Crystal record: MgCd3S2Te2 (P3m1)

MgCd3S2Te2 was modelled from MgZn3S2Te2 (P3m1; itself made from ZnS by substitution) by replacing Zn by Cd.

How was it computed?
We optimised the atoms and lattice with plane-wave PBE in VASP, keeping the symmetry. We then ran the hybrid PBE0 (VASP) on the result. For comparison we relaxed it with the machine-learned potential PET-OMAD-S.

Computing times, on virtual CPUs of a shared server
Method | k-points | One run
PBE (VASP) | 8×8×2 | 89 s on 1 CPU
PBE0 (VASP) | 4×4×1 | 5.2 min on 1 CPU
PET-OMAD-S | n/a | under 1 s on 1 CPU
One run is the wall time to compute the 8-atom cell from scratch, at fixed geometry with those k-points, plus any analysis of its bands, orbitals and charges, which differs between methods.

Spin-orbit coupling is left out of the properties listed below, though the crystal holds Te. The formation energy's elemental references include the S8 molecule.

What does the calculation predict?
Property | Method and value
Band gap (eV) | PBE gives 0.26, PBE0 gives 1.75
Formation energy (eV/atom) | PBE gives −0.677, PET-OMAD-S gives −0.647
Volume per atom (Å³) | PBE gives 30.12, PET-OMAD-S gives 28.68
Bulk modulus (GPa) | PBE gives 42, PET-OMAD-S gives 48
Shear modulus (GPa) | PBE gives 15, PET-OMAD-S gives 15
Debye temperature from elasticity (K) | PBE gives 191, PET-OMAD-S gives 189

The PBE gap is so narrow that the bands may be crossed or inverted. Local-orbital PBE in the program CP2K has no result, as it failed a test of convergence.

What is known of its stability?
At 0 K, PBE finds no imaginary vibration at the zone centre.

Where are the atoms?
The crystal is trigonal (P3m1). Its primitive cell in POSCAR format:
MgCd3S2Te2
1.0
4.4005 0 0
-2.2003 3.811 0
0 0 14.3686
Mg S Cd Te
1 2 3 2
Direct
0.3333 0.6667 0.2504
0.3333 0.6667 0.4211
0 0 0.2086
0.6667 0.3333 0.7507
0 0 0.4706
0 0 0.03
0.6667 0.3333 0.9486
0 0 0.6699